Relaxed structures: Na4Br3I

In Na4Br3I, a fraction x of the Na atoms was replaced by Ag. Every composition used one cell of 8 atoms with 4 of these sites, and the atoms and the lattice relaxed.

Na4Br3I (Pm-3m), relaxed in HSE06 (our DFT code):
{"group": "Pm-3m", "cell": {"a": 6.137}, "sites": [["Br", "3d", 0, 0, 0.5], ["I", "1b", 0.5, 0.5, 0.5], ["Na", "1a", 0, 0, 0], ["Na", "3c", 0, 0.5, 0.5]]}

Na4Br3I (Pm-3m), relaxed in r2SCAN (our DFT code):
{"group": "Pm-3m", "cell": {"a": 6.098}, "sites": [["Br", "3d", 0, 0, 0.5], ["I", "1b", 0.5, 0.5, 0.5], ["Na", "1a", 0, 0, 0], ["Na", "3c", 0, 0.5, 0.5]]}

Na4Br3I (Pm-3m), relaxed in SG4 (VASP):
{"group": "Pm-3m", "cell": {"a": 6.092}, "sites": [["Br", "3d", 0, 0, 0.5], ["I", "1b", 0.5, 0.5, 0.5], ["Na", "1a", 0, 0, 0], ["Na", "3c", 0, 0.5, 0.5]]}

Na4Br3I (Pm-3m), relaxed in r2SCAN+SOC (our DFT code):
{"group": "Pm-3m", "cell": {"a": 6.099}, "sites": [["Br", "3d", 0, 0, 0.5], ["I", "1b", 0.5, 0.5, 0.5], ["Na", "1a", 0, 0, 0], ["Na", "3c", 0, 0.5, 0.5]]}

Na4Br3I (Pm-3m), relaxed in PBE0 (our DFT code):
{"group": "Pm-3m", "cell": {"a": 6.133}, "sites": [["Br", "3d", 0, 0, 0.5], ["I", "1b", 0.5, 0.5, 0.5], ["Na", "1a", 0, 0, 0], ["Na", "3c", 0, 0.5, 0.5]]}

Na4Br3I (Pm-3m), relaxed in vdW-DF-cx (SIESTA):
{"group": "Pm-3m", "cell": {"a": 6.138}, "sites": [["Br", "3d", 0, 0, 0.5], ["I", "1b", 0.5, 0.5, 0.5], ["Na", "1a", 0, 0, 0], ["Na", "3c", 0, 0.5, 0.5]]}

Na3AgBr3I (Pm-3m), unstable to distortion according to a learned potential, relaxed in PBEsol (VASP):
{"group": "Pm-3m", "cell": {"a": 5.958}, "sites": [["Ag", "1a", 0, 0, 0], ["Br", "3d", 0, 0, 0.5], ["I", "1b", 0.5, 0.5, 0.5], ["Na", "3c", 0, 0.5, 0.5]]}

Na3AgBr3I (Pm-3m), unstable to distortion according to a learned potential, relaxed in r2SCAN (our DFT code):
{"group": "Pm-3m", "cell": {"a": 6.026}, "sites": [["Ag", "1a", 0, 0, 0], ["Br", "3d", 0, 0, 0.5], ["I", "1b", 0.5, 0.5, 0.5], ["Na", "3c", 0, 0.5, 0.5]]}

Na3AgBr3I (Pm-3m), unstable to distortion according to a learned potential, relaxed in SG4 (VASP):
{"group": "Pm-3m", "cell": {"a": 5.976}, "sites": [["Ag", "1a", 0, 0, 0], ["Br", "3d", 0, 0, 0.5], ["I", "1b", 0.5, 0.5, 0.5], ["Na", "3c", 0, 0.5, 0.5]]}

Na3AgBr3I (Pm-3m), unstable to distortion according to a learned potential, relaxed in PBE0 (our DFT code):
{"group": "Pm-3m", "cell": {"a": 6.065}, "sites": [["Ag", "1a", 0, 0, 0], ["Br", "3d", 0, 0, 0.5], ["I", "1b", 0.5, 0.5, 0.5], ["Na", "3c", 0, 0.5, 0.5]]}

Na3AgBr3I (Pm-3m), unstable to distortion according to a learned potential, relaxed in vdW-DF-cx (SIESTA):
{"group": "Pm-3m", "cell": {"a": 6.031}, "sites": [["Ag", "1a", 0, 0, 0], ["Br", "3d", 0, 0, 0.5], ["I", "1b", 0.5, 0.5, 0.5], ["Na", "3c", 0, 0.5, 0.5]]}

Na2Ag2Br3I (P4/mmm), unstable to distortion according to a learned potential, relaxed in PBEsol (VASP):
{"group": "P4/mmm", "cell": {"a": 5.946, "c": 5.751}, "sites": [["Ag", "1a", 0, 0, 0], ["Ag", "1c", 0.5, 0.5, 0], ["Br", "1b", 0, 0, 0.5], ["Br", "2f", 0, 0.5, 0], ["I", "1d", 0.5, 0.5, 0.5], ["Na", "2e", 0, 0.5, 0.5]]}

Na2Ag2Br3I (P4/mmm), unstable to distortion according to a learned potential, relaxed in r2SCAN (our DFT code):
{"group": "P4/mmm", "cell": {"a": 6.034, "c": 5.845}, "sites": [["Ag", "1a", 0, 0, 0], ["Ag", "1c", 0.5, 0.5, 0], ["Br", "1b", 0, 0, 0.5], ["Br", "2f", 0, 0.5, 0], ["I", "1d", 0.5, 0.5, 0.5], ["Na", "2e", 0, 0.5, 0.5]]}

Na2Ag2Br3I (P4/mmm), unstable to distortion according to a learned potential, relaxed in SG4 (VASP):
{"group": "P4/mmm", "cell": {"a": 5.958, "c": 5.755}, "sites": [["Ag", "1a", 0, 0, 0], ["Ag", "1c", 0.5, 0.5, 0], ["Br", "1b", 0, 0, 0.5], ["Br", "2f", 0, 0.5, 0], ["I", "1d", 0.5, 0.5, 0.5], ["Na", "2e", 0, 0.5, 0.5]]}

Na2Ag2Br3I (P4/mmm), unstable to distortion according to a learned potential, relaxed in LDA (GPAW):
{"group": "P4/mmm", "cell": {"a": 5.825, "c": 5.675}, "sites": [["Ag", "1a", 0, 0, 0], ["Ag", "1c", 0.5, 0.5, 0], ["Br", "1b", 0, 0, 0.5], ["Br", "2f", 0, 0.5, 0], ["I", "1d", 0.5, 0.5, 0.5], ["Na", "2e", 0, 0.5, 0.5]]}

Na2Ag2Br3I (P4/mmm), unstable to distortion according to a learned potential, relaxed in r2SCAN+SOC (our DFT code):
{"group": "P4/mmm", "cell": {"a": 6.034, "c": 5.845}, "sites": [["Ag", "1a", 0, 0, 0], ["Ag", "1c", 0.5, 0.5, 0], ["Br", "1b", 0, 0, 0.5], ["Br", "2f", 0, 0.5, 0], ["I", "1d", 0.5, 0.5, 0.5], ["Na", "2e", 0, 0.5, 0.5]]}

Na2Ag2Br3I (P4/mmm), unstable to distortion according to a learned potential, relaxed in PBE0 (our DFT code):
{"group": "P4/mmm", "cell": {"a": 6.084, "c": 5.865}, "sites": [["Ag", "1a", 0, 0, 0], ["Ag", "1c", 0.5, 0.5, 0], ["Br", "1b", 0, 0, 0.5], ["Br", "2f", 0, 0.5, 0], ["I", "1d", 0.5, 0.5, 0.5], ["Na", "2e", 0, 0.5, 0.5]]}

Na2Ag2Br3I (P4/mmm), unstable to distortion according to a learned potential, relaxed in vdW-DF-cx (SIESTA):
{"group": "P4/mmm", "cell": {"a": 5.994, "c": 5.856}, "sites": [["Ag", "1a", 0, 0, 0], ["Ag", "1c", 0.5, 0.5, 0], ["Br", "1b", 0, 0, 0.5], ["Br", "2f", 0, 0.5, 0], ["I", "1d", 0.5, 0.5, 0.5], ["Na", "2e", 0, 0.5, 0.5]]}

NaAg3Br3I (P4/mmm), unstable to distortion according to a learned potential, relaxed in PBEsol (VASP):
{"group": "P4/mmm", "cell": {"a": 5.75, "c": 5.948}, "sites": [["Ag", "1a", 0, 0, 0], ["Ag", "2e", 0, 0.5, 0.5], ["Br", "1b", 0, 0, 0.5], ["Br", "2f", 0, 0.5, 0], ["I", "1d", 0.5, 0.5, 0.5], ["Na", "1c", 0.5, 0.5, 0]]}

NaAg3Br3I (P4/mmm), unstable to distortion according to a learned potential, relaxed in r2SCAN (our DFT code):
{"group": "P4/mmm", "cell": {"a": 5.856, "c": 6.054}, "sites": [["Ag", "1a", 0, 0, 0], ["Ag", "2e", 0, 0.5, 0.5], ["Br", "1b", 0, 0, 0.5], ["Br", "2f", 0, 0.5, 0], ["I", "1d", 0.5, 0.5, 0.5], ["Na", "1c", 0.5, 0.5, 0]]}

NaAg3Br3I (P4/mmm), unstable to distortion according to a learned potential, relaxed in SG4 (VASP):
{"group": "P4/mmm", "cell": {"a": 5.751, "c": 5.952}, "sites": [["Ag", "1a", 0, 0, 0], ["Ag", "2e", 0, 0.5, 0.5], ["Br", "1b", 0, 0, 0.5], ["Br", "2f", 0, 0.5, 0], ["I", "1d", 0.5, 0.5, 0.5], ["Na", "1c", 0.5, 0.5, 0]]}

NaAg3Br3I (P4/mmm), unstable to distortion according to a learned potential, relaxed in PBE0 (our DFT code):
{"group": "P4/mmm", "cell": {"a": 5.884, "c": 6.117}, "sites": [["Ag", "1a", 0, 0, 0], ["Ag", "2e", 0, 0.5, 0.5], ["Br", "1b", 0, 0, 0.5], ["Br", "2f", 0, 0.5, 0], ["I", "1d", 0.5, 0.5, 0.5], ["Na", "1c", 0.5, 0.5, 0]]}

NaAg3Br3I (P4/mmm), unstable to distortion according to a learned potential, relaxed in vdW-DF-cx (SIESTA):
{"group": "P4/mmm", "cell": {"a": 5.837, "c": 5.968}, "sites": [["Ag", "1a", 0, 0, 0], ["Ag", "2e", 0, 0.5, 0.5], ["Br", "1b", 0, 0, 0.5], ["Br", "2f", 0, 0.5, 0], ["I", "1d", 0.5, 0.5, 0.5], ["Na", "1c", 0.5, 0.5, 0]]}

Ag4Br3I (Pm-3m), relaxed in HSE06 (our DFT code):
{"group": "Pm-3m", "cell": {"a": 5.919}, "sites": [["Ag", "1a", 0, 0, 0], ["Ag", "3c", 0, 0.5, 0.5], ["Br", "3d", 0, 0, 0.5], ["I", "1b", 0.5, 0.5, 0.5]]}

Ag4Br3I (Pm-3m), relaxed in r2SCAN (our DFT code):
{"group": "Pm-3m", "cell": {"a": 5.877}, "sites": [["Ag", "1a", 0, 0, 0], ["Ag", "3c", 0, 0.5, 0.5], ["Br", "3d", 0, 0, 0.5], ["I", "1b", 0.5, 0.5, 0.5]]}

Ag4Br3I (Pm-3m), relaxed in SG4 (VASP):
{"group": "Pm-3m", "cell": {"a": 5.757}, "sites": [["Ag", "1a", 0, 0, 0], ["Ag", "3c", 0, 0.5, 0.5], ["Br", "3d", 0, 0, 0.5], ["I", "1b", 0.5, 0.5, 0.5]]}

Ag4Br3I (Pm-3m), relaxed in LDA (GPAW):
{"group": "Pm-3m", "cell": {"a": 5.68}, "sites": [["Ag", "1a", 0, 0, 0], ["Ag", "3c", 0, 0.5, 0.5], ["Br", "3d", 0, 0, 0.5], ["I", "1b", 0.5, 0.5, 0.5]]}

Ag4Br3I (Pm-3m), relaxed in r2SCAN+SOC (our DFT code):
{"group": "Pm-3m", "cell": {"a": 5.877}, "sites": [["Ag", "1a", 0, 0, 0], ["Ag", "3c", 0, 0.5, 0.5], ["Br", "3d", 0, 0, 0.5], ["I", "1b", 0.5, 0.5, 0.5]]}

Ag4Br3I (Pm-3m), relaxed in PBE0 (our DFT code):
{"group": "Pm-3m", "cell": {"a": 5.914}, "sites": [["Ag", "1a", 0, 0, 0], ["Ag", "3c", 0, 0.5, 0.5], ["Br", "3d", 0, 0, 0.5], ["I", "1b", 0.5, 0.5, 0.5]]}

Ag4Br3I (Pm-3m), relaxed in vdW-DF-cx (SIESTA):
{"group": "Pm-3m", "cell": {"a": 5.827}, "sites": [["Ag", "1a", 0, 0, 0], ["Ag", "3c", 0, 0.5, 0.5], ["Br", "3d", 0, 0, 0.5], ["I", "1b", 0.5, 0.5, 0.5]]}
